Computed properties of Zr4TeS7 (Cm)

This crystal was modelled from ZrSe2 (Cmc21) by replacing Se by Te, then replacing 87.5% of the Te by S in an ordered pattern.

We optimised the atoms and lattice with plane-wave r2SCAN+D3(BJ), keeping the symmetry. We then ran the hybrid HSE06+D3(BJ) on the result. For comparison we relaxed it with rVV10.

Computing times, on virtual CPUs of a shared AMD EPYC server
Method | k-points | One run
r2SCAN+D3(BJ) | 7×7×7 | 3.4 min on 2 CPUs
rVV10 | 7×7×7 | 2.3 min on 2 CPUs
r2SCAN | 7×7×7 | 1.9 min on 2 CPUs
HSE06+D3(BJ) | 7×7×7 | 1.9 min on 16 CPUs
One run is the wall time to compute the 12-atom cell from scratch, at fixed geometry with those k-points, plus any analysis of its bands, orbitals and charges, which differs between methods.

Spin-orbit coupling is left out of the properties listed below, though the crystal holds Te. The density of states is a broadened average over interpolated bands, and can be 20% or more from the value at the Fermi level itself.

The crystal is monoclinic (Cm). Its primitive cell in extended XYZ format, in Å:
12
Lattice="-1.8545 3.2121 0 5.5588 3.2094 0.0139 -3.7302 -0.0122 -12.2458" pbc="T T T"
S 1.858 4.285 -7.45
S -1.858 4.281 -7.444
S 3.683 5.338 -1.545
S 1.86 2.144 -1.592
S 3.698 3.206 -4.59
S -0.001 3.211 -4.602
S -3.75 3.188 -10.985
Te -0.035 3.192 -10.502
Zr 0.021 1.083 -0.173
Zr 1.81 4.257 -0.204
Zr -1.856 2.14 -6.02
Zr 1.853 2.141 -6.026

Its r2SCAN+D3(BJ) energy of mixing from ZrTe2 and ZrS2 in the P63mc structure is +8 meV/atom.

Property | Method and value
Band gap (eV) | r2SCAN+D3(BJ) gives 0.08, HSE06+D3(BJ) gives 0.33, rVV10 gives 0.00
Volume per atom (Å³) | r2SCAN+D3(BJ) gives 24.28, rVV10 gives 24.63
Density of states within 0.4 eV of E_F (states/eV per atom) | rVV10 gives 0.22

The r2SCAN+D3(BJ) gap is so narrow that the bands may be crossed or inverted.